Trigonal In3Al2As5 from first principles

This crystal was built from In3Al2N5 (R-3m; itself made from InN by substitution) by replacing N by As.

How was it computed?
Structure relaxed by r2SCAN in the program VASP. Relaxed separately: PBEsol (VASP), the machine-learned potential PET-MAD-S 1.6 and MS1 (VASP).

Computing times, on virtual CPUs of a shared Intel Xeon server
Method | k-points | One run
r2SCAN (VASP) | 11×11×11 | 3.8 min on 12 CPUs
PBEsol (VASP) | 11×11×11 | 4.5 min on 6 CPUs
r2SCAN+D3(BJ) (VASP) | 11×11×11 | 23 min on 4 CPUs
MS1 (VASP) | 11×11×11 | 3.8 min on 16 CPUs
HSE06 (VASP) | 6×6×6 | 1.8 h on 16 CPUs
PET-MAD-S 1.6 | n/a | under 1 s on 1 CPU
One run is the wall time to compute the 10-atom cell from scratch, at fixed geometry with those k-points, plus any analysis of its bands, orbitals and charges, which differs between methods.

MS1 is a meta-GGA “made simple”, with one fitted parameter. The density of states is a broadened average over interpolated bands, and can be 20% or more from the value at the Fermi level itself.

Where are the atoms?
The crystal is trigonal (R-3m). Its primitive cell in extended XYZ format, in Å:
10
Lattice="-1.9538 3.384 0 1.9538 3.384 0 -1.9538 -1.128 -15.9372" pbc="T T T"
As -1.954 3.384 -4.543
As -1.954 1.128 -7.969
As 0 2.256 -11.394
As -1.954 3.384 -14.187
As 0 2.256 -1.75
Al 0 4.512 -3.136
Al -1.954 1.128 -12.801
In 0 2.256 -6.293
In -1.954 3.384 -9.645
In 0 0 0

What does the calculation predict?
Formation energy (eV/atom): r2SCAN gives −0.186, PBEsol gives −0.120, PET-MAD-S 1.6 gives −0.186, MS1 gives −0.116
Volume per atom (Å³): r2SCAN gives 21.07, PBEsol gives 20.84, PET-MAD-S 1.6 gives 21.03, MS1 gives 21.04
Bulk modulus (GPa): PET-MAD-S 1.6 gives 71
Density of states at E_F (states/eV per atom): r2SCAN gives 0.49, PBEsol gives 0.52, MS1 gives 0.50

It has no band gap in r2SCAN, and the states at the Fermi level are mainly As p.

What is known of its stability?
At 0 K, PET-MAD-S 1.6 finds no imaginary vibration in a supercell of 40 atoms.